Relaxed structures: Cd3HgZnSe5

In Cd3HgZnSe5, one Se atom in 20 (site 4 of 6) was replaced by Br or Bi. All runs used one cell of 40 atoms, in which the atoms and the lattice relaxed.

Cd3HgZnSe5 (P1), relaxed in r2SCAN:
40
Lattice="-0.0015 8.5568 0.0025 9.4629 -2.1391 5.8167 3.2901 -0.004 -11.624" pbc="T T T"
Se 2.894 2.138 -10.182
Se 7.01 2.004 -9.119
Se 6.944 6.542 -9.107
Cd 4.435 6.407 -8.204
Cd 4.563 2.147 -8.14
Cd 8.594 2.151 -7.004
Cd 8.598 6.393 -7.02
Se 4.007 -0.001 -6.729
Se 4.224 4.28 -6.606
Cd 12.622 2.147 -5.859
Cd 1.657 4.27 -5.852
Se 8.186 -0.009 -5.56
Se 8.155 4.27 -5.451
Hg 5.683 0.004 -4.668
Zn 5.787 4.27 -4.681
Se 12.107 4.28 -4.374
Se 1.249 6.418 -4.369
Zn 9.767 4.269 -3.554
Hg 9.849 0.004 -3.488
Se 5.3 2.266 -3.297
Se 5.364 6.284 -3.306
Cd 2.791 2.131 -2.393
Cd 2.918 6.428 -2.327
Se 9.407 6.284 -2.162
Se 9.457 2.266 -2.12
Cd 6.954 2.116 -1.209
Cd 6.949 6.431 -1.191
Se 2.361 4.28 -0.916
Se 2.58 0.004 -0.795
Cd 10.977 6.427 -0.046
Cd 0.012 8.55 -0.039
Se 6.54 4.271 0.253
Se 6.51 -0.006 0.36
Zn 4.143 -0.007 1.13
Hg 4.037 4.284 1.146
Se 10.463 0.003 1.437
Zn 8.122 -0.007 2.256
Hg 8.203 4.284 2.325
Se 7.762 2.008 3.649
Se 7.811 6.546 3.693

Cd3HgZnSe5 (P1), relaxed in PBEsol:
40
Lattice="-0.0021 8.4873 0.0025 9.3922 -2.1224 5.7724 3.2642 -0.0042 -11.5332" pbc="T T T"
Se 2.871 2.12 -10.104
Se 6.955 1.993 -9.046
Se 6.89 6.484 -9.032
Cd 4.527 2.131 -8.078
Cd 4.401 6.353 -8.139
Cd 8.529 2.133 -6.95
Cd 8.532 6.34 -6.964
Se 3.977 -0.001 -6.677
Se 4.186 4.244 -6.555
Cd 12.529 2.13 -5.813
Cd 1.643 4.233 -5.806
Se 8.124 -0.009 -5.516
Se 8.093 4.235 -5.41
Hg 5.64 0.005 -4.635
Zn 5.741 4.234 -4.642
Se 12.02 4.243 -4.337
Se 1.238 6.366 -4.336
Hg 9.776 0.004 -3.464
Zn 9.693 4.233 -3.524
Se 5.258 2.242 -3.267
Se 5.322 6.239 -3.279
Cd 2.77 2.112 -2.373
Cd 2.894 6.377 -2.31
Se 9.384 2.242 -2.099
Se 9.335 6.238 -2.142
Cd 6.901 2.098 -1.199
Cd 6.896 6.379 -1.182
Se 2.344 4.245 -0.909
Se 2.555 0.003 -0.789
Cd 10.896 6.376 -0.045
Cd 0.01 8.479 -0.038
Se 6.49 4.236 0.252
Se 6.462 -0.007 0.355
Zn 4.11 -0.008 1.123
Hg 4.007 4.251 1.133
Se 10.389 0.002 1.428
Zn 8.062 -0.008 2.242
Hg 8.143 4.25 2.304
Se 7.704 1.997 3.623
Se 7.751 6.487 3.669

Br substituting for Se (site 4 of 6) in Cd3HgZnSe5 (P1), 1 in 20, relaxed in r2SCAN:
40
Lattice="0.0058 8.6237 -0.0001 9.5195 -2.1496 5.848 3.2973 0.0023 -11.664" pbc="T T T"
Se 2.932 2.168 -10.233
Se 7.057 2.022 -9.138
Se 6.968 6.639 -9.102
Cd 4.427 6.487 -8.264
Cd 4.606 2.202 -8.197
Cd 8.639 2.185 -7.026
Cd 8.681 6.5 -7.042
Se 3.95 0.045 -6.797
Se 4.252 4.337 -6.639
Cd 12.69 2.175 -5.89
Cd 1.673 4.333 -5.879
Se 8.294 0.03 -5.532
Se 8.214 4.333 -5.475
Hg 5.789 -0.391 -5.019
Zn 5.858 4.445 -4.785
Se 12.165 4.32 -4.405
Zn 9.827 4.321 -3.561
Hg 9.965 -0.008 -3.412
Br 5.32 2.31 -3.302
Se 5.385 6.301 -3.266
Cd 2.607 2.144 -2.322
Cd 2.894 6.475 -2.349
Se 9.474 6.321 -2.15
Se 9.523 2.31 -2.125
Cd 7.032 6.482 -1.174
Cd 7.121 2.151 -1.043
Se 2.388 4.33 -0.906
Se 2.611 -0.011 -0.794
Cd 11 6.461 0.008
Cd 0.021 8.618 -0.036
Se 6.529 4.332 0.262
Se 6.543 -0.017 0.375
Zn 4.165 0 1.156
Hg 4.027 4.345 1.225
Se 10.509 0.029 1.428
Se 10.75 4.308 1.473
Zn 8.16 0.004 2.29
Hg 8.202 4.325 2.343
Se 7.803 2.027 3.668
Se 7.884 6.613 3.712

Br substituting for Se (site 4 of 6) in Cd3HgZnSe5 (P1), 1 in 20, relaxed in PBEsol:
40
Lattice="0.0065 8.5487 0.0007 9.4437 -2.1295 5.8008 3.2748 0.0015 -11.5761" pbc="T T T"
Se 2.906 2.147 -10.153
Se 7.003 2.012 -9.074
Se 6.917 6.571 -9.037
Cd 4.403 6.43 -8.193
Cd 4.572 2.184 -8.135
Cd 8.571 2.175 -6.979
Cd 8.607 6.437 -6.991
Se 3.934 0.045 -6.74
Se 4.213 4.298 -6.591
Cd 12.597 2.158 -5.843
Cd 1.66 4.29 -5.836
Se 8.225 0.032 -5.502
Se 8.153 4.296 -5.434
Hg 5.739 -0.365 -4.945
Zn 5.808 4.397 -4.743
Se 12.081 4.283 -4.368
Zn 9.757 4.284 -3.536
Hg 9.88 -0.005 -3.415
Br 5.281 2.277 -3.284
Se 5.341 6.249 -3.231
Cd 2.592 2.124 -2.308
Cd 2.863 6.421 -2.336
Se 9.452 2.279 -2.115
Se 9.409 6.279 -2.138
Cd 6.987 6.428 -1.165
Cd 7.064 2.132 -1.046
Se 2.372 4.293 -0.898
Se 2.582 -0.012 -0.789
Cd 10.927 6.411 0.002
Cd 0.019 8.541 -0.036
Se 6.486 4.295 0.259
Se 6.493 -0.016 0.367
Zn 4.131 -0.002 1.145
Hg 4.005 4.307 1.204
Se 10.428 0.029 1.414
Se 10.659 4.272 1.452
Zn 8.096 0.003 2.273
Hg 8.141 4.288 2.327
Se 7.741 2.015 3.644
Se 7.815 6.55 3.686

Bi substituting for Se (site 4 of 6) in Cd3HgZnSe5 (P1), 1 in 20, spin-polarized, relaxed in r2SCAN:
40
Lattice="-0.0007 8.5094 -0.0092 9.5078 -2.1344 5.8453 3.362 0.012 -11.7669" pbc="T T T"
Se 7.086 2.003 -9.258
Se 7.041 6.502 -9.267
Cd 4.516 6.407 -8.398
Cd 4.631 2.11 -8.266
Cd 8.756 6.383 -7.23
Cd 8.692 2.121 -7.149
Se 4.083 -0.018 -6.822
Se 4.299 4.291 -6.78
Cd 12.668 2.146 -5.939
Cd 1.759 4.246 -5.919
Se 8.261 -0.033 -5.699
Se 8.33 4.286 -5.615
Zn 5.97 4.358 -4.981
Hg 5.753 0.04 -4.676
Se 12.164 4.276 -4.463
Se 12.435 0 -4.441
Se 1.299 6.395 -4.445
Hg 9.892 0.011 -3.619
Zn 9.839 4.265 -3.607
Se 5.411 6.193 -3.374
Bi 5.288 2.402 -3.232
Cd 2.616 2.116 -2.364
Cd 2.937 6.376 -2.374
Se 9.602 2.249 -2.168
Se 9.462 6.271 -2.222
Cd 7.006 6.363 -1.234
Cd 7.162 2.079 -1.11
Se 2.286 4.298 -0.883
Se 2.546 -0.038 -0.778
Cd 11.091 6.398 -0.133
Se 6.61 4.256 0.298
Se 6.53 -0.051 0.368
Zn 4.146 -0.015 1.124
Hg 4.066 4.229 1.083
Se 10.475 0.002 1.371
Zn 8.16 -0.023 2.233
Hg 8.32 4.246 2.349
Se 7.802 1.98 3.654
Se 7.905 6.51 3.693
Cd 9.5 6.361 5.828

Bi substituting for Se (site 4 of 6) in Cd3HgZnSe5 (P1), 1 in 20, spin-polarized, relaxed in PBEsol:
40
Lattice="-0.002 8.4365 -0.0102 9.4451 -2.1183 5.8038 3.3305 0.0128 -11.6678" pbc="T T T"
Se 7.03 1.991 -9.172
Se 6.984 6.448 -9.18
Cd 4.475 6.354 -8.331
Cd 4.59 2.096 -8.197
Cd 8.687 6.337 -7.159
Cd 8.627 2.102 -7.082
Se 4.051 -0.016 -6.761
Se 4.258 4.258 -6.725
Cd 12.584 2.126 -5.887
Cd 1.742 4.212 -5.866
Se 8.193 -0.027 -5.631
Se 8.271 4.25 -5.566
Zn 5.922 4.322 -4.942
Hg 5.702 0.025 -4.646
Se 12.345 -0.002 -4.398
Se 12.081 4.237 -4.422
Se 1.28 6.339 -4.404
Hg 9.827 0.01 -3.575
Zn 9.767 4.224 -3.57
Se 5.369 6.143 -3.34
Bi 5.245 2.382 -3.201
Cd 2.913 6.314 -2.357
Cd 2.588 2.092 -2.35
Se 9.394 6.22 -2.194
Se 9.536 2.224 -2.137
Cd 6.953 6.303 -1.22
Cd 7.107 2.056 -1.111
Se 2.281 4.252 -0.873
Se 2.529 -0.041 -0.776
Cd 11.012 6.337 -0.123
Se 6.561 4.211 0.296
Se 6.488 -0.053 0.364
Zn 4.121 -0.012 1.113
Hg 4.041 4.2 1.087
Se 10.405 -0.001 1.366
Zn 8.102 -0.022 2.221
Hg 8.251 4.213 2.329
Se 7.75 1.967 3.633
Se 7.849 6.452 3.673
Cd 9.441 6.304 5.782
